Relaxed structures: TaSiC2

A uniaxial stress strained TaSiC2 along [1-100]. Positive strain is tensile. Indices refer to the conventional cell of the ordered crystal (P63mc). The atoms and the rest of the lattice relaxed, so that the only stress is the imposed one.

TaSiC2 (P63mc), +1.5% uniaxial strain along [1-100], relaxed in PBE (VASP):
{"group": "Cmc2_1", "cell": {"a": 3.201, "b": 5.647, "c": 11.098}, "sites": [["C", "4a", 0, 0.0016, 0.5134], ["C", "4a", 0, 0.3318, 0.7391], ["Si", "4a", 0, 0.0006, 0.1887], ["Ta", "4a", 0, 0.3297, 0.9347]]}

TaSiC2 (P63mc), +3% uniaxial strain along [1-100], relaxed in PBE (VASP):
{"group": "Cmc2_1", "cell": {"a": 3.192, "b": 5.731, "c": 11.06}, "sites": [["C", "4a", 0, 0.0027, 0.5129], ["C", "4a", 0, 0.3305, 0.7393], ["Si", "4a", 0, 0.0013, 0.1886], ["Ta", "4a", 0, 0.3268, 0.9352]]}

TaSiC2 (P63mc), +4.5% uniaxial strain along [1-100], relaxed in PBE (VASP):
{"group": "Cmc2_1", "cell": {"a": 3.185, "b": 5.814, "c": 11.019}, "sites": [["C", "4a", 0, 0.0035, 0.5123], ["C", "4a", 0, 0.3295, 0.7395], ["Si", "4a", 0, 0.0023, 0.1885], ["Ta", "4a", 0, 0.3242, 0.9357]]}

TaSiC2 (P63mc), +4.5% uniaxial strain along [1-100], other dimensions held, relaxed in PBE (VASP):
{"group": "Cmc2_1", "cell": {"a": 3.212, "b": 5.814, "c": 11.132}, "sites": [["C", "4a", 0, 0.0027, 0.512], ["C", "4a", 0, 0.3303, 0.7399], ["Si", "4a", 0, 0.0019, 0.1884], ["Ta", "4a", 0, 0.326, 0.9357]]}
